Crystal record: Hf3NbC4 (Pm-3m)

Hf3NbC4 was modelled from TaC (Fm-3m) by replacing 25% of the Ta by Nb in an ordered pattern, then replacing Ta by Hf.

Structure relaxed by PBE in a DFT program. Relaxed separately: the machine-learned potential PET-OMat-S and r2SCAN.

Computing times, on virtual CPUs of a shared Intel Xeon (Granite Rapids) server
Method | k-points | One run
PBE | 9×9×9 | 31 s on 1 CPU
r2SCAN | 9×9×9 | 27 s on 1 CPU
PET-OMat-S | n/a | under 1 s on 1 CPU
One run is the wall time to compute the 8-atom cell from scratch, at fixed geometry with those k-points, plus any analysis of its bands, orbitals and charges, which differs between methods.

The density of states is a broadened average over interpolated bands, and can be 20% or more from the value at the Fermi level itself. The formation energy's elemental references include diamond-cubic C.

The crystal is cubic (Pm-3m). Its primitive cell in extended XYZ format, in Å:
8
Lattice="0 -4.6054 0 0 0 4.6054 -4.6054 0 0" pbc="T T T"
C -2.303 -2.303 2.303
C 0 -2.303 0
C 0 0 2.303
C -2.303 0 0
Nb 0 0 0
Hf -2.303 0 2.303
Hf -2.303 -2.303 0
Hf 0 -2.303 2.303

Formation energy (eV/atom): PBE gives −0.897, PET-OMat-S gives −0.901, r2SCAN gives −1.038
Volume per atom (Å³): PBE gives 12.21, PET-OMat-S gives 12.22, r2SCAN gives 12.14
Bulk modulus (GPa): PBE gives 252, PET-OMat-S gives 245, r2SCAN gives 263
Density of states at E_F (states/eV per atom): PBE gives 0.21, r2SCAN gives 0.19
Shear modulus (GPa): PBE gives 194, PET-OMat-S gives 180, r2SCAN gives 207
Highest phonon at Γ (cm⁻¹): PBE gives 583, PET-OMat-S gives 583

It has no band gap in PBE, and the states at the Fermi level are mainly C p, Hf d and Nb d.

At 0 K, PBE finds no imaginary vibration at the zone centre.